Monoclinic Ge4SeTe3 from first principles

The starting structure is that of GeTe (R3m), with 1/4 of the Te replaced by Se in one ordered arrangement.

How was it computed?
VASP relaxed the cell in HSE06, with PBE PAW potentials (Ge_d, Se, Te_GW), a 500 eV cutoff, Gaussian smearing of 0.02 eV, 25% exact exchange screened at 0.2 1/Å, and energies, forces and stresses corrected to twice the k-points along each axis by r2SCAN's change. That geometry also served for G0W0@HSE06 (VASP).

Computing times, on virtual CPUs of a shared AMD EPYC server
Method | k-points | One run
HSE06 (VASP) | 2×2×4 | 8 min on 8 CPUs
r2SCAN (VASP) | 4×4×6 | 3.2 min on 2 CPUs
rSCAN (VASP) | 4×4×6 | 4.9 min on 1 CPU
r2SCAN-L (VASP) | 4×4×6 | 6.3 min on 1 CPU
B1WC (VASP) | 2×2×4 | 4 min on 8 CPUs
G0W0@HSE06 (VASP) | 2×2×3 | 16 min on 16 CPUs
evGW0@PBEsol (VASP) | 2×2×3 | 9 min on 16 CPUs
One run is the wall time to compute the 8-atom cell from scratch, at fixed geometry with those k-points, plus any analysis of its bands, orbitals and charges, which differs between methods. Semilocal runs correct the energies, forces and stresses of HSE06 (VASP) for a coarse k-mesh, and a single run's time leaves them out.

The G0W0@HSE06 k-mesh misses a band edge, which was reached by a step of 0.36 eV along the r2SCAN bands. Spin-orbit coupling is left out of the properties listed below, though the crystal holds Te. The HSE06 k-mesh is coarse, which can put its gap about 0.05 eV off.

Where are the atoms?
The crystal is monoclinic (Cm). Its primitive cell in extended XYZ format, in Å:
8
Lattice="-4.1108 -0.2798 5.9664 4.1108 -0.2798 5.9664 0 4.3326 -0.0908" pbc="T T T"
Ge 0 4.284 -0.048
Ge -1.973 1.647 8.894
Ge 1.973 1.647 8.894
Ge 0 4.03 6.021
Se 0 -0.091 8.723
Te 0 0.103 2.819
Te 2.054 2.111 5.774
Te -2.054 2.111 5.774

What is known of its stability?
At 0 K, the machine-learned potential PET-MAD-S 1.6 finds no imaginary vibration in a supercell of 16 atoms.

What does the calculation predict?
Method | Band gap (eV) | Formation energy (eV/atom) | Volume per atom (Å³)
HSE06 | 0.62 | −0.079 | 26.54
G0W0@HSE06 | 0.53 | n/a | n/a

In HSE06 the gap is nearly direct; the conduction edge is mainly Ge p. The self-consistent evGW0@PBEsol in the program VASP gives a band gap of 0.48 eV. LDA in the program VASP disagrees on the band gap, giving 0.28 eV. PBEsol in the program GPAW disagrees on the band gap, giving 0.28 eV.

What has been measured?
A sample of this composition has been made, with a cell that fits R3m (Shekhawat et al., 2021).